Relaxed structures: In2Ga2STe5

Biaxial strain was applied to In2Ga2STe5 in the (100) plane. Positive strain is tensile. Indices refer to the conventional cell of the ordered crystal (Cm). The atoms and the rest of the lattice relaxed, so that the only stress is the imposed one.

In2Ga2STe5 (Cm), relaxed in PBEsol (VASP):
{"group": "Cm", "cell": {"a": 13.847, "b": 4.155, "c": 11.952, "beta": 114.76}, "sites": [["Ga", "2a", 0.157, 0.5, 0.3208], ["Ga", "2a", 0.3405, 0, 0.171], ["In", "2a", 0.1741, 0.5, 0.8289], ["In", "2a", 0.3389, 0, 0.6703], ["S", "2a", 0.3431, 0.5, 0.7989], ["Te", "2a", 0.0047, 0.5, 0.6034], ["Te", "2a", 0.1436, 0, 0.4557], ["Te", "2a", 0.1552, 0, 0.977], ["Te", "2a", 0.3459, 0.5, 0.3149], ["Te", "2a", 0.497, 0, 0.1091]]}

In2Ga2STe5 (Cm), +1.5% biaxial strain in the (100) plane, relaxed in HSE06 (VASP):
{"group": "Cm", "cell": {"a": 14.084, "b": 4.264, "c": 12.442, "beta": 114.89}, "sites": [["Ga", "2a", 0.1582, 0.5, 0.3248], ["Ga", "2a", 0.34, 0, 0.1717], ["In", "2a", 0.1739, 0.5, 0.8294], ["In", "2a", 0.337, 0, 0.6691], ["S", "2a", 0.3324, 0.5, 0.7845], ["Te", "2a", 0.0048, 0.5, 0.6151], ["Te", "2a", 0.151, 0, 0.4545], ["Te", "2a", 0.1646, 0, 0.9734], ["Te", "2a", 0.3387, 0.5, 0.3044], ["Te", "2a", 0.4994, 0, 0.123]]}

In2Ga2STe5 (Cm), +1.5% biaxial strain in the (100) plane, relaxed in PBEsol (VASP):
{"group": "Cm", "cell": {"a": 13.789, "b": 4.218, "c": 12.131, "beta": 115.03}, "sites": [["Ga", "2a", 0.1612, 0.5, 0.8292], ["Ga", "2a", 0.3425, 0, 0.6763], ["In", "2a", 0.1614, 0.5, 0.3297], ["In", "2a", 0.3249, 0, 0.1702], ["S", "2a", 0.1573, 0, 0.2045], ["Te", "2a", 0.0023, 0.5, 0.8867], ["Te", "2a", 0.1549, 0, 0.6879], ["Te", "2a", 0.345, 0.5, 0.0262], ["Te", "2a", 0.356, 0.5, 0.5448], ["Te", "2a", 0.4946, 0, 0.3945]]}

In2Ga2STe5 (Cm), +1.5% biaxial strain in the (100) plane, relaxed in r2SCAN (VASP):
{"group": "Cm", "cell": {"a": 14.073, "b": 4.267, "c": 12.433, "beta": 115.15}, "sites": [["Ga", "2a", 0.1606, 0.5, 0.8283], ["Ga", "2a", 0.3422, 0, 0.6763], ["In", "2a", 0.1623, 0.5, 0.3301], ["In", "2a", 0.3251, 0, 0.1702], ["S", "2a", 0.1647, 0, 0.2123], ["Te", "2a", 0.0023, 0.5, 0.879], ["Te", "2a", 0.1607, 0, 0.6946], ["Te", "2a", 0.3372, 0.5, 0.0268], ["Te", "2a", 0.3498, 0.5, 0.5463], ["Te", "2a", 0.4951, 0, 0.3861]]}

In2Ga2STe5 (Cm), +3% biaxial strain in the (100) plane, relaxed in HSE06 (VASP):
{"group": "Cm", "cell": {"a": 14.059, "b": 4.327, "c": 12.626, "beta": 115.12}, "sites": [["Ga", "2a", 0.159, 0.5, 0.3269], ["Ga", "2a", 0.3385, 0, 0.1714], ["In", "2a", 0.1751, 0.5, 0.8306], ["In", "2a", 0.336, 0, 0.669], ["S", "2a", 0.3311, 0.5, 0.7812], ["Te", "2a", 0, 0.5, 0.127], ["Te", "2a", 0.0054, 0.5, 0.6183], ["Te", "2a", 0.1519, 0, 0.4535], ["Te", "2a", 0.1655, 0, 0.971], ["Te", "2a", 0.3375, 0.5, 0.3012]]}

In2Ga2STe5 (Cm), +3% biaxial strain in the (100) plane, relaxed in PBEsol (VASP):
{"group": "Cm", "cell": {"a": 13.745, "b": 4.28, "c": 12.311, "beta": 115.16}, "sites": [["Ga", "2a", 0.1581, 0.5, 0.3264], ["Ga", "2a", 0.3371, 0, 0.1705], ["In", "2a", 0.1761, 0.5, 0.8306], ["In", "2a", 0.3378, 0, 0.6699], ["S", "2a", 0.3418, 0.5, 0.7917], ["Te", "2a", 0.0064, 0.5, 0.6082], ["Te", "2a", 0.1445, 0, 0.4548], ["Te", "2a", 0.1556, 0, 0.9711], ["Te", "2a", 0.3438, 0.5, 0.3088], ["Te", "2a", 0.4988, 0, 0.1179]]}

In2Ga2STe5 (Cm), +3% biaxial strain in the (100) plane, relaxed in r2SCAN (VASP):
{"group": "Cm", "cell": {"a": 14.036, "b": 4.33, "c": 12.616, "beta": 115.39}, "sites": [["Ga", "2a", 0.1584, 0.5, 0.3258], ["Ga", "2a", 0.3374, 0, 0.1714], ["In", "2a", 0.1764, 0.5, 0.8309], ["In", "2a", 0.337, 0, 0.6698], ["S", "2a", 0.3346, 0.5, 0.7845], ["Te", "2a", 0.0057, 0.5, 0.6167], ["Te", "2a", 0.1509, 0, 0.4529], ["Te", "2a", 0.1633, 0, 0.9705], ["Te", "2a", 0.338, 0.5, 0.3024], ["Te", "2a", 0.4982, 0, 0.125]]}

In2Ga2STe5 (Cm), +4.5% biaxial strain in the (100) plane, relaxed in HSE06 (VASP):
{"group": "Cm", "cell": {"a": 14.046, "b": 4.39, "c": 12.81, "beta": 115.33}, "sites": [["Ga", "2a", 0.1599, 0.5, 0.3287], ["Ga", "2a", 0.3369, 0, 0.1709], ["In", "2a", 0.1766, 0.5, 0.8318], ["In", "2a", 0.3348, 0, 0.6687], ["S", "2a", 0.3295, 0.5, 0.7777], ["Te", "2a", 0.0006, 0.5, 0.1309], ["Te", "2a", 0.006, 0.5, 0.6218], ["Te", "2a", 0.1529, 0, 0.4525], ["Te", "2a", 0.1667, 0, 0.9688], ["Te", "2a", 0.336, 0.5, 0.2979]]}

In2Ga2STe5 (Cm), +4.5% biaxial strain in the (100) plane, relaxed in PBEsol (VASP):
{"group": "Cm", "cell": {"a": 13.707, "b": 4.342, "c": 12.491, "beta": 115.23}, "sites": [["Ga", "2a", 0.1587, 0.5, 0.3291], ["Ga", "2a", 0.3352, 0, 0.1699], ["In", "2a", 0.1774, 0.5, 0.8316], ["In", "2a", 0.3368, 0, 0.6692], ["S", "2a", 0.3407, 0.5, 0.7877], ["Te", "2a", 0.0077, 0.5, 0.6114], ["Te", "2a", 0.145, 0, 0.4545], ["Te", "2a", 0.1565, 0, 0.9686], ["Te", "2a", 0.342, 0.5, 0.3052], ["Te", "2a", 0.4999, 0, 0.1227]]}

In2Ga2STe5 (Cm), +4.5% biaxial strain in the (100) plane, relaxed in r2SCAN (VASP):
{"group": "Cm", "cell": {"a": 14.015, "b": 4.393, "c": 12.8, "beta": 115.61}, "sites": [["Ga", "2a", 0.1597, 0.5, 0.3282], ["Ga", "2a", 0.3358, 0, 0.1706], ["In", "2a", 0.1776, 0.5, 0.8319], ["In", "2a", 0.3358, 0, 0.6696], ["S", "2a", 0.3332, 0.5, 0.7812], ["Te", "2a", 0.0061, 0.5, 0.6198], ["Te", "2a", 0.1518, 0, 0.4522], ["Te", "2a", 0.1641, 0, 0.9682], ["Te", "2a", 0.3368, 0.5, 0.2991], ["Te", "2a", 0.4992, 0, 0.1292]]}

In2Ga2STe5 (Cm), +4.5% biaxial strain in the (100) plane, other dimensions held, relaxed in HSE06 (VASP):
{"group": "Cm", "cell": {"a": 14.238, "b": 4.39, "c": 12.81, "beta": 115.58}, "sites": [["Ga", "2a", 0.1601, 0.5, 0.3277], ["Ga", "2a", 0.3382, 0, 0.172], ["In", "2a", 0.1764, 0.5, 0.8309], ["In", "2a", 0.3352, 0, 0.6692], ["S", "2a", 0.3274, 0.5, 0.7768], ["Te", "2a", 0.0044, 0.5, 0.6225], ["Te", "2a", 0.1547, 0, 0.4522], ["Te", "2a", 0.1693, 0, 0.9693], ["Te", "2a", 0.3349, 0.5, 0.2981], ["Te", "2a", 0.4994, 0, 0.1312]]}

In2Ga2STe5 (Cm), +4.5% biaxial strain in the (100) plane, other dimensions held, relaxed in PBEsol (VASP):
{"group": "Cm", "cell": {"a": 13.958, "b": 4.342, "c": 12.49, "beta": 115.73}, "sites": [["Ga", "2a", 0.1593, 0.5, 0.3276], ["Ga", "2a", 0.3372, 0, 0.1717], ["In", "2a", 0.1772, 0.5, 0.83], ["In", "2a", 0.337, 0, 0.67], ["S", "2a", 0.338, 0.5, 0.7872], ["Te", "2a", 0.0047, 0.5, 0.6118], ["Te", "2a", 0.147, 0, 0.4536], ["Te", "2a", 0.1602, 0, 0.969], ["Te", "2a", 0.3412, 0.5, 0.3063], ["Te", "2a", 0.4981, 0, 0.1229]]}

In2Ga2STe5 (Cm), +4.5% biaxial strain in the (100) plane, other dimensions held, relaxed in r2SCAN (VASP):
{"group": "Cm", "cell": {"a": 14.231, "b": 4.393, "c": 12.8, "beta": 115.84}, "sites": [["Ga", "2a", 0.1595, 0.5, 0.3272], ["Ga", "2a", 0.3371, 0, 0.172], ["In", "2a", 0.1775, 0.5, 0.8306], ["In", "2a", 0.3363, 0, 0.6698], ["S", "2a", 0.331, 0.5, 0.78], ["Te", "2a", 0.0046, 0.5, 0.6204], ["Te", "2a", 0.1535, 0, 0.4522], ["Te", "2a", 0.1673, 0, 0.9686], ["Te", "2a", 0.3353, 0.5, 0.2994], ["Te", "2a", 0.4978, 0, 0.1298]]}
